Relaxed structures: NaLiTe

In NaLiTe, one Te atom in 9 (next to 6 Li and 3 Na) was replaced by As, I or Bi. All runs used one cell of 27 atoms, in which the atoms and the lattice relaxed.

As substituting for Te (next to 6 Li and 3 Na) in NaLiTe (P-62m), 1 in 9, spin-polarized, relaxed in r2SCAN (our DFT code):
{"group": "R3m", "cell": {"a": 12.864, "c": 13.632}, "sites": [["As", "3a", 0, 0, 0.0001], ["Li", "9b", 0.1611, 0.0805, 0.8401], ["Li", "9b", 0.1618, 0.0809, 0.1609], ["Li", "9b", 0.1686, 0.0843, 0.4989], ["Na", "9b", 0.0489, 0.5244, 0.0006], ["Na", "9b", 0.0506, 0.5253, 0.3336], ["Na", "9b", 0.0558, 0.5279, 0.6659], ["Te", "3a", 0, 0, 0.3339], ["Te", "3a", 0, 0, 0.6659], ["Te", "18c", 0.0007, 0.3334, 0.8334]]}

As substituting for Te (next to 6 Li and 3 Na) in NaLiTe (P-62m), 1 in 9, spin-polarized, relaxed in PBEsol (VASP) (doubtful):
{"group": "R3m", "cell": {"a": 12.767, "c": 13.485}, "sites": [["As", "3a", 0, 0, 0.0002], ["Li", "9b", 0.1596, 0.0798, 0.8428], ["Li", "9b", 0.1603, 0.0801, 0.1585], ["Li", "9b", 0.1672, 0.0836, 0.4986], ["Na", "9b", 0.0484, 0.5242, 0.0006], ["Na", "9b", 0.05, 0.525, 0.3339], ["Na", "9b", 0.0581, 0.5291, 0.6657], ["Te", "3a", 0, 0, 0.3332], ["Te", "3a", 0, 0, 0.6663], ["Te", "18c", 0.0004, 0.3335, 0.8333]]}

As substituting for Te (next to 6 Li and 3 Na) in NaLiTe (P-62m), 1 in 9, spin-polarized, relaxed in N12 (VASP) (doubtful):
{"group": "R3m", "cell": {"a": 12.767, "c": 13.532}, "sites": [["As", "3a", 0, 0, 0.0002], ["Li", "9b", 0.1593, 0.0796, 0.8432], ["Li", "9b", 0.16, 0.08, 0.1584], ["Li", "9b", 0.1672, 0.0836, 0.4984], ["Na", "9b", 0.0476, 0.5238, 0.0006], ["Na", "9b", 0.0494, 0.5247, 0.334], ["Na", "9b", 0.0571, 0.5285, 0.6657], ["Te", "3a", 0, 0, 0.3328], ["Te", "3a", 0, 0, 0.6665], ["Te", "18c", 0.0004, 0.3335, 0.8333]]}

I substituting for Te (next to 6 Li and 3 Na) in NaLiTe (P-62m), 1 in 9, spin-polarized, relaxed in r2SCAN (our DFT code):
{"group": "R3m", "cell": {"a": 13.072, "c": 13.823}, "sites": [["I", "3a", 0, 0, 0.0001], ["Li", "9b", 0.1717, 0.0858, 0.5008], ["Li", "9b", 0.1796, 0.0898, 0.8193], ["Li", "9b", 0.18, 0.09, 0.1795], ["Na", "9b", 0.0482, 0.5241, 0.3329], ["Na", "9b", 0.0485, 0.5242, 0.6687], ["Na", "9b", 0.053, 0.5265, 0.9987], ["Te", "3a", 0, 0, 0.3323], ["Te", "3a", 0, 0, 0.6674], ["Te", "18c", 0.0001, 0.3337, 0.1668]]}

I substituting for Te (next to 6 Li and 3 Na) in NaLiTe (P-62m), 1 in 9, spin-polarized, relaxed in PBEsol (VASP):
{"group": "R3m", "cell": {"a": 12.938, "c": 13.761}, "sites": [["I", "3a", 0, 0, 0.9995], ["Li", "9b", 0.1697, 0.0849, 0.501], ["Li", "9b", 0.1769, 0.0884, 0.8203], ["Li", "9b", 0.1769, 0.0885, 0.1786], ["Na", "9b", 0.0464, 0.5232, 0.6684], ["Na", "9b", 0.0468, 0.5234, 0.3328], ["Na", "9b", 0.0512, 0.5256, 0.999], ["Te", "3a", 0, 0, 0.3332], ["Te", "3a", 0, 0, 0.6666], ["Te", "18c", 0.0001, 0.3331, 0.5001]]}

I substituting for Te (next to 6 Li and 3 Na) in NaLiTe (P-62m), 1 in 9, spin-polarized, relaxed in N12 (VASP):
{"group": "R3m", "cell": {"a": 12.913, "c": 13.893}, "sites": [["I", "3a", 0, 0, 0.997], ["Li", "9b", 0.1687, 0.0843, 0.5009], ["Li", "9b", 0.1746, 0.0873, 0.8208], ["Li", "9b", 0.1749, 0.0875, 0.1788], ["Na", "9b", 0.046, 0.523, 0.3327], ["Na", "9b", 0.0462, 0.5231, 0.6684], ["Na", "9b", 0.0501, 0.525, 0.9992], ["Te", "3a", 0, 0, 0.3346], ["Te", "3a", 0, 0, 0.6657], ["Te", "18c", 0.0001, 0.3332, 0.5001]]}

Bi substituting for Te (next to 6 Li and 3 Na) in NaLiTe (P-62m), 1 in 9, spin-polarized, relaxed in r2SCAN (our DFT code):
{"group": "R3m", "cell": {"a": 12.927, "c": 13.862}, "sites": [["Bi", "3a", 0, 0, 0.9996], ["Li", "9b", 0.1673, 0.0837, 0.8292], ["Li", "9b", 0.1675, 0.0837, 0.1695], ["Li", "9b", 0.1683, 0.0841, 0.5013], ["Na", "9b", 0.0448, 0.5224, 0.6666], ["Na", "9b", 0.0449, 0.5224, 0.3331], ["Na", "9b", 0.0493, 0.5246, 0.0003], ["Te", "3a", 0, 0, 0.3365], ["Te", "3a", 0, 0, 0.6639], ["Te", "18c", 0, 0.3331, 0.1667]]}

Bi substituting for Te (next to 6 Li and 3 Na) in NaLiTe (P-62m), 1 in 9, spin-polarized, relaxed in PBEsol (VASP):
{"group": "R3m", "cell": {"a": 12.775, "c": 13.814}, "sites": [["Bi", "3a", 0, 0, 0.9997], ["Li", "9b", 0.165, 0.0825, 0.83], ["Li", "9b", 0.1655, 0.0828, 0.169], ["Li", "9b", 0.1665, 0.0832, 0.5011], ["Na", "9b", 0.0422, 0.5211, 0.3333], ["Na", "9b", 0.044, 0.522, 0.6664], ["Na", "9b", 0.047, 0.5235, 0.0003], ["Te", "3a", 0, 0, 0.3364], ["Te", "3a", 0, 0, 0.6641], ["Te", "18c", 0.0003, 0.3333, 0.1666]]}

Bi substituting for Te (next to 6 Li and 3 Na) in NaLiTe (P-62m), 1 in 9, spin-polarized, relaxed in N12 (VASP):
{"group": "R3m", "cell": {"a": 12.782, "c": 13.865}, "sites": [["Bi", "3a", 0, 0, 0.9996], ["Li", "9b", 0.1655, 0.0828, 0.8287], ["Li", "9b", 0.166, 0.083, 0.1699], ["Li", "9b", 0.1667, 0.0833, 0.5017], ["Na", "9b", 0.0399, 0.5199, 0.3334], ["Na", "9b", 0.043, 0.5215, 0.6664], ["Na", "9b", 0.0467, 0.5233, 0], ["Te", "3a", 0, 0, 0.3364], ["Te", "3a", 0, 0, 0.664], ["Te", "18c", 0.0003, 0.3333, 0.1666]]}
